Relaxed structures: Ga5Al3N8

In Ga5Al3N8, one Ga atom in 10 (site 3 of 4) was replaced by Cd or In. All runs used one cell of 32 atoms, in which the atoms and the lattice relaxed.

Ga5Al3N8 (Cm), relaxed in PBEsol (VASP):
{"group": "Cm", "cell": {"a": 10.237, "b": 6.309, "c": 7.486, "beta": 133.13}, "sites": [["Al", "2a", 0.4182, 0.5, 0.8336], ["Al", "4b", 0.1678, 0.25, 0.3331], ["Ga", "2a", 0.3334, 0, 0.168], ["Ga", "2a", 0.3348, 0.5, 0.167], ["Ga", "2a", 0.4174, 0, 0.8338], ["Ga", "4b", 0.0832, 0.2507, 0.6658], ["N", "2a", 0.141, 0, 0.1671], ["N", "2a", 0.1468, 0.5, 0.1731], ["N", "2a", 0.2276, 0, 0.8338], ["N", "2a", 0.2321, 0.5, 0.8333], ["N", "4b", 0.391, 0.2544, 0.6633], ["N", "4b", 0.4823, 0.2495, 0.333]]}

Cd substituting for Ga (site 3 of 4) in Ga5Al3N8 (Cm), 1 in 10, spin-polarized, relaxed in PBEsol (VASP):
32
Lattice="0 -6.3424 0 0.0006 3.1712 -5.4954 10.3503 0 -0.0011" pbc="T T T"
Al 0.043 -3.171 -4.581
N 2.973 -3.171 -4.585
Cd 5.118 -3.171 -4.584
N 8.453 -3.171 -4.579
Ga 0.006 0 -4.591
N 3.268 0 -4.575
Al 5.187 0 -4.581
N 8.418 0 -4.598
Ga 2.547 -1.567 -3.651
Ga 2.547 1.567 -3.651
N 0.586 -1.597 -3.637
Ga 7.802 -1.576 -3.65
N 5.883 -1.428 -3.569
N 5.883 1.428 -3.569
N 0.586 1.597 -3.637
Ga 7.802 1.576 -3.65
Al 0.012 -4.752 -1.827
N 3.272 -4.764 -1.834
Al 5.186 -4.756 -1.83
N 8.467 -4.739 -1.822
Al 0.012 -1.591 -1.827
N 3.272 -1.578 -1.834
Al 5.186 -1.586 -1.83
N 8.467 -1.604 -1.822
N 5.892 0 -1.103
N 0.644 -3.171 -0.954
Ga 2.609 -3.171 -0.919
N 5.77 -3.171 -0.917
Ga 7.755 -3.171 -0.922
N 0.566 0 -0.936
Ga 2.537 0 -0.942
Ga 7.813 0 -0.934

In substituting for Ga (site 3 of 4) in Ga5Al3N8 (Cm), 1 in 10, relaxed in PBEsol (VASP):
32
Lattice="0 -6.3527 0 0.0017 3.1763 -5.5026 10.3035 0 -0.0031" pbc="T T T"
Al 0.02 -3.176 -4.586
N 3.031 -3.176 -4.589
In 5.143 -3.176 -4.591
N 8.401 -3.176 -4.587
Ga 0.005 0 -4.597
N 3.255 0 -4.581
Al 5.179 0 -4.576
N 8.37 0 -4.602
Ga 2.541 -1.567 -3.655
Ga 7.765 -1.579 -3.657
Ga 2.541 1.567 -3.655
Ga 7.765 1.579 -3.657
N 0.588 -1.607 -3.645
N 5.823 -1.468 -3.598
N 5.823 1.468 -3.598
N 0.588 1.607 -3.645
Al 0.01 -4.759 -1.83
N 3.259 -4.771 -1.836
Al 5.177 -4.775 -1.841
N 8.42 -4.751 -1.828
Al 0.01 -1.594 -1.83
N 3.259 -1.581 -1.836
Al 5.177 -1.578 -1.841
N 8.42 -1.602 -1.828
N 5.831 0 -1.062
N 0.636 -3.176 -0.955
Ga 2.602 -3.176 -0.92
N 5.738 -3.176 -0.92
Ga 7.719 -3.176 -0.926
N 0.569 0 -0.93
Ga 2.531 0 -0.945
Ga 7.774 0 -0.937
